Relaxed structures: HfZr3O8

In HfZr3O8, a fraction x of the Zr atoms was replaced by Sn. Every composition used one cell of 12 atoms with 3 of these sites, and the atoms and the lattice relaxed.

HfSn3O8 (P-42m), unstable to distortion according to a learned potential, relaxed in PBE (VASP):
{"group": "P-42m", "cell": {"a": 5.09, "c": 5.431}, "sites": [["Hf", "1a", 0, 0, 0], ["O", "4n", 0.2344, 0.2344, 0.3162], ["O", "4n", 0.2546, 0.2546, 0.8204], ["Sn", "1d", 0.5, 0.5, 0], ["Sn", "2f", 0, 0.5, 0.5]]}
